Relaxed structures: Mo3Sb7

The amount of As in Mo3Sb7 was varied, by putting it in place of one Sb atom (4-fold site) in cells of 40 and 20 atoms. In each cell the atoms and the lattice relaxed.

Mo3Sb7 (Im-3m), relaxed in LAK (VASP):
{"group": "Im-3m", "cell": {"a": 9.757}, "sites": [["Mo", "12e", 0, 0, 0.3416], ["Sb", "12d", 0, 0.25, 0.5], ["Sb", "16f", 0.1599, 0.1599, 0.1599]]}

As substituting for Sb (4-fold site) in Mo3Sb7 (Im-3m), 3.57% As, relaxed in PBE (VASP):
{"group": "P-4m2", "cell": {"a": 9.664, "c": 9.58}, "sites": [["As", "1d", 0, 0, 0.5], ["Mo", "2g", 0, 0.5, 0.5917], ["Mo", "2g", 0, 0.5, 0.9085], ["Mo", "4j", 0, 0.1532, 0.2559], ["Mo", "4k", 0.3418, 0.5, 0.2503], ["Sb", "1a", 0, 0, 0], ["Sb", "1b", 0.5, 0.5, 0], ["Sb", "1c", 0.5, 0.5, 0.5], ["Sb", "4j", 0, 0.2517, 0.7476], ["Sb", "4k", 0.2504, 0.5, 0.7511], ["Sb", "8l", 0.1603, 0.3374, 0.0902], ["Sb", "8l", 0.1608, 0.3383, 0.4122]]}

As substituting for Sb (4-fold site) in Mo3Sb7 (Im-3m), 3.57% As, relaxed in LDA (CP2K):
{"group": "P-4m2", "cell": {"a": 9.526, "c": 9.437}, "sites": [["As", "1d", 0, 0, 0.5], ["Mo", "2g", 0, 0.5, 0.5921], ["Mo", "2g", 0, 0.5, 0.9082], ["Mo", "4j", 0, 0.1528, 0.2562], ["Mo", "4k", 0.3419, 0.5, 0.2503], ["Sb", "1a", 0, 0, 0], ["Sb", "1b", 0.5, 0.5, 0], ["Sb", "1c", 0.5, 0.5, 0.5], ["Sb", "4j", 0, 0.2514, 0.7471], ["Sb", "4k", 0.2505, 0.5, 0.7512], ["Sb", "8l", 0.1606, 0.3368, 0.0897], ["Sb", "8l", 0.1613, 0.3376, 0.4129]]}

As substituting for Sb (4-fold site) in Mo3Sb7 (Im-3m), 7.14% As, relaxed in PBE (VASP):
{"group": "I-4m2", "cell": {"a": 9.672, "c": 9.495}, "sites": [["As", "2c", 0, 0.5, 0.25], ["Mo", "4e", 0, 0, 0.3405], ["Mo", "8i", 0, 0.3461, 0.0057], ["Sb", "2d", 0, 0.5, 0.75], ["Sb", "8i", 0, 0.2488, 0.4961], ["Sb", "16j", 0.1609, 0.1626, 0.8388]]}

As substituting for Sb (4-fold site) in Mo3Sb7 (Im-3m), 7.14% As, relaxed in LAK (VASP):
{"group": "I-4m2", "cell": {"a": 9.747, "c": 9.632}, "sites": [["As", "2c", 0, 0.5, 0.25], ["Mo", "4e", 0, 0, 0.3374], ["Mo", "8i", 0, 0.3496, 0.0059], ["Sb", "2d", 0, 0.5, 0.75], ["Sb", "8i", 0, 0.2425, 0.4966], ["Sb", "16j", 0.1614, 0.1628, 0.8401]]}

As substituting for Sb (4-fold site) in Mo3Sb7 (Im-3m), 7.14% As, relaxed in LDA (CP2K):
{"group": "I-4m2", "cell": {"a": 9.531, "c": 9.351}, "sites": [["As", "2c", 0, 0.5, 0.25], ["Mo", "4e", 0, 0, 0.3406], ["Mo", "8i", 0, 0.3467, 0.006], ["Sb", "2d", 0, 0.5, 0.75], ["Sb", "8i", 0, 0.2487, 0.4955], ["Sb", "16j", 0.1615, 0.1632, 0.8383]]}
